Crystal record: Cu2PbGeS4 (I-4)

The starting structure is that of CuInS2 (I-42d), with In replaced by equal parts of Pb and Ge in one ordered arrangement.

How was it computed?
r2SCAN: meta-GGA DFT (our DFT code), gave the structure
HSE06: hybrid DFT (our DFT code), at the r2SCAN geometry
PBEsol: plane-wave DFT (our DFT code), relaxed for itself

Computing times, on virtual CPUs of a shared Intel Xeon (Granite Rapids) server
Method | k-points | One run
r2SCAN (our DFT code) | 6×6×6 | 2.1 min on 1 CPU
PBEsol (our DFT code) | 6×6×6 | 70 s on 1 CPU
LAK (VASP) | 6×6×6 | not given
HSE06 (our DFT code) | 4×4×4 | 66 s on 6 CPUs
One run is the wall time to compute the 8-atom cell from scratch, at fixed geometry with those k-points, plus any analysis of its bands, orbitals and charges, which differs between methods.

Spin-orbit coupling is left out of the properties listed below, though the crystal holds Pb. The formation energy's elemental references include the S8 molecule.

Where are the atoms?
{"space_group": "I-4 (No. 82)", "abc_angstrom": [5.534, 5.534, 11.363], "angles": [90, 90, 90], "sites": [["S", "8g", 0.2189, 0.2972, 0.1061], ["Cu", "2c", 0, 0.5, 0.25], ["Cu", "2a", 0, 0, 0], ["Ge", "2b", 0, 0, 0.5], ["Pb", "2d", 0.5, 0, 0.25]]}

Cu has 4 S at 2.32 to 2.37 Å; Ge has 4 S at 2.27 Å; Pb has 4 S at 2.79 Å.

What does the calculation predict?
Property | r2SCAN | HSE06 | PBEsol
Band gap (eV) | 0.83 | 1.41 | 0.45
Formation energy (eV/atom) | −0.377 | n/a | −0.299
Volume per atom (Å³) | 21.75 | n/a | 21.20
Harmonic-mean electron mass (m_e) | 0.487 | n/a | 0.432
Harmonic-mean hole mass (m_e) | 0.83 | n/a | 0.82
Highest TO phonon at Γ (cm⁻¹) | 343 | n/a | 343

In r2SCAN the gap is indirect; the valence edge is mainly S p and Cu d.

What is known of its stability?
At 0 K, r2SCAN finds no imaginary vibration at the zone centre, though PBEsol finds it unstable against strain.